Relaxed structures: InGaP2

Biaxial strain was applied to InGaP2 in the (0001) plane. Positive strain is tensile. Indices refer to the conventional cell of the ordered crystal (R3m). On the cubic axes of the simpler crystal in which Ga and In aren't told apart, (0001) is of the type {111}. The atoms and the rest of the lattice relaxed, so that the only stress is the imposed one.

InGaP2 (R3m), -1.5% biaxial strain in the (0001) plane, relaxed in PBEsol (VASP):
{"group": "R3m", "cell": {"a": 3.939, "c": 19.835}, "sites": [["Ga", "3a", 0, 0, 0.0004], ["In", "3a", 0, 0, 0.5015], ["P", "3a", 0, 0, 0.1186], ["P", "3a", 0, 0, 0.6294]]}

InGaP2 (R3m), +1.5% biaxial strain in the (0001) plane, relaxed in PBEsol (VASP):
{"group": "R3m", "cell": {"a": 4.059, "c": 19.521}, "sites": [["Ga", "3a", 0, 0, 0.9997], ["In", "3a", 0, 0, 0.4999], ["P", "3a", 0, 0, 0.1201], ["P", "3a", 0, 0, 0.6303]]}

InGaP2 (R3m), +3% biaxial strain in the (0001) plane, relaxed in PBEsol (VASP):
{"group": "R3m", "cell": {"a": 4.119, "c": 19.374}, "sites": [["Ga", "3a", 0, 0, 0.9994], ["In", "3a", 0, 0, 0.4991], ["P", "3a", 0, 0, 0.1208], ["P", "3a", 0, 0, 0.6307]]}

InGaP2 (R3m), +3% biaxial strain in the (0001) plane, other dimensions held, relaxed in PBEsol (VASP):
{"group": "R3m", "cell": {"a": 4.119, "c": 19.675}, "sites": [["Ga", "3a", 0, 0, 0.9999], ["In", "3a", 0, 0, 0.4995], ["P", "3a", 0, 0, 0.1204], ["P", "3a", 0, 0, 0.6302]]}
